Tetragonal CaSnN2 from first principles

This crystal was built from CaTiN2 (Pmmn) by replacing Ti by Zr, then replacing Zr by Sn.

How was it computed?
The geometry is from HSE06 (VASP, 520 eV cutoff) under symmetry constraints. Values from r2SCAN (VASP) and the machine-learned potential MACE-MPA-0 follow a separate relaxation.

Computing times, on virtual CPUs of a shared Intel Xeon server
Method | k-points | One run
HSE06 (VASP) | 4×4×2 | not given
r2SCAN (VASP) | 6×6×3 | not given
SCAN (GPAW) | 6×6×3 | 7.3 min on 4 CPUs
MGGAC (VASP) | 6×6×3 | not given
r2SCANh (VASP) | 4×4×2 | not given
HSE06+BSE (VASP) | 7×7×4 | not given
MACE-MPA-0 | n/a | under 1 s on 1 CPU
One run is the wall time to compute the 8-atom cell from scratch, at fixed geometry with those k-points, plus any analysis of its bands, orbitals and charges, which differs between methods. Semilocal runs correct the energies, forces and stresses of HSE06 (VASP) for a coarse k-mesh, and a single run's time leaves them out. The time of a method with +BSE in its name includes its semilocal bands and screening, but not the run whose gap it borrows.

A machine-learned potential finds that this structure, once disturbed, distorts and gains at least 11 meV per atom. Optical values are for the mean permittivity over polarisations, from direct transitions, broadened by 0.1 eV or more, and lack excitons, local fields and phonons. They have a k-mesh of their own (16×16×8), which can leave them a few per cent off. For HSE06 they come from its own bands, often on a coarser mesh. The onset of absorption is not the band gap. In tests on known crystals, it was typically 23% too low in PBEsol and 8% too low in r2SCAN, but 9% too high with the hybrid HSE06. In tests on transparent crystals, the index at 589 nm was typically 11% too high in PBEsol and 6% too high in r2SCAN, and 3 or 4% off with the hybrid HSE06. The HSE06 k-mesh is coarse, which can put its gap about 0.05 eV off.

Where are the atoms?
The crystal is tetragonal (P4/nmm). Its primitive cell in extended XYZ format, in Å:
8
Lattice="3.8792 0 0 0 3.8792 0 0 0 8.3028" pbc="T T T"
N 0 0 7.076
N 1.94 1.94 1.226
N 0 1.94 4.151
N 1.94 0 4.151
Ca 0 0 1.045
Ca 1.94 1.94 7.258
Sn 0 0 5.053
Sn 1.94 1.94 3.25

Ca has 5 N at 2.27 to 2.75 Å; Sn has 5 N at 2.02 to 2.14 Å.

What does the calculation predict?
Property | HSE06 | r2SCAN | MACE-MPA-0
Band gap (eV) | 1.57 | 0.91 | n/a
Formation energy (eV/atom) | −0.273 | −0.430 | −0.299
Volume per atom (Å³) | 15.62 | 15.75 | 15.89
Onset of strong absorption (10 per μm), in eV | 3.41 | 2.69 | n/a
Reflectance at 589 nm (%) | 17.5 | 21.4 | n/a
Refractive index at 589 nm | 2.44 | 2.71 | n/a

In HSE06 the gap is indirect; the valence edge is mainly N p; the conduction edge is mainly N s and Sn s. PBEsol in the program VASP disagrees on the band gap, giving 0.45 eV. LDA in the program Quantum ESPRESSO disagrees on the formation energy, giving −0.562 eV/atom.

What is known of its stability?
At 0 K, PBEsol in the program VASP finds it unstable against strain.